Orthorhombic ScCrSi from first principles

The starting structure is that of TaReSi (Ima2), with Re replaced by Cr, and Ta replaced by Sc.

Method
VASP relaxed the atoms and the lattice in PBE, with PBE PAW potentials (Si, Sc_sv, Cr_pv), a 520 eV cutoff, Gaussian smearing of 0.1 eV and 5×5×5 k-points along the computed cell's own vectors. The spins are collinear and spin–orbit coupling is left out, so no moment has an orbital part. An atom's moment is the part within a sphere round it, so the atoms' moments needn't add up to the cell's. In a test, such moments on V to Ni lay typically 0.2 to 0.4 μB from measured ordered moments. In a test, a search of spin orders like the one below ended with antiparallel spins for three in four known antiferromagnets, and with parallel ones for seven in eight ferromagnets.

Computing times, on virtual CPUs of a shared Intel Xeon server
Method | k-points | Work | Runs | Total CPU time
PBE (VASP) | 5×5×5 | 1 cell of 18 atoms, relaxed | 12 | 11 h
A total includes any relaxation, mostly from another method's geometry, and further runs for band edges, spin states, other properties or references, whose cells and meshes can differ.

The PBE formation energy is against the pure elements, each relaxed by the same method, and has no fitted corrections. In a test on known compounds, such values lay typically 0.05 eV per atom from measured enthalpies, and over 0.18 in one case of ten. It doesn't show whether the crystal is stable against other compounds.

Structure
The crystal is orthorhombic (Amm2). Its 18-atom cell in JSON:
{"lattice_angstrom": [[-3.7185, 5.86, 3.3751], [3.7185, -5.86, 3.3751], [3.7185, 5.86, -3.3751]], "species": ["Si", "Si", "Si", "Si", "Si", "Si", "Sc", "Sc", "Sc", "Sc", "Sc", "Sc", "Cr", "Cr", "Cr", "Cr", "Cr", "Cr"], "fractional": [[0.4942, 0.2442, 0.75], [0.4942, 0.7442, 0.25], [0.1715, 0.506, 0.6655], [0.8405, 0.506, 0.3345], [0.1715, 0.006, 0.1655], [0.8405, 0.006, 0.8345], [0.9163, 0.4605, 0.9557], [0.5048, 0.9605, 0.0443], [0.5048, 0.4605, 0.5443], [0.9163, 0.9605, 0.4557], [0.0957, 0.8457, 0.75], [0.0957, 0.3457, 0.25], [0.7407, 0.2407, 0.5], [0.7407, 0.7407, 0.0], [0.2597, 0.3826, 0.8771], [0.5055, 0.3826, 0.1229], [0.2597, 0.8826, 0.3771], [0.5055, 0.8826, 0.6229]]}

Spin moments in μB, in the same order of atoms:
PBE: 0.00 0.00 −0.02 −0.02 0.02 0.02 0.00 0.00 0.00 0.00 0.00 0.00 2.59 −2.59 2.38 2.38 −2.38 −2.38

Results
Net spin moment of the 18-atom cell: PBE gives 0.00 μB
Formation energy: PBE gives −0.466 eV/atom
Volume: PBE gives 16.34 Å³ per atom

In PBE the state given has antiparallel spins that cancel, and no gap or one of under 0.1 eV. Its spins started with sizes of 3 μB on Cr. The crystal was first relaxed from a start with parallel spins, and two other patterns of signs were then tried at that geometry. The lower lay 26 meV per atom of Cr below the first state, so it was relaxed in its turn and is the one given. The first had parallel spins, with a net moment of 11.20 μB for this cell. An order that wasn't tried may lie lower. The relaxation kept the symmetry of the atoms and their starting spins. Any distortions of under 0.02 Å were then averaged out. The crystal started in the space group Ima2 and ended in Amm2. That change may belong to this one state at 0 K, and need not be seen in a sample.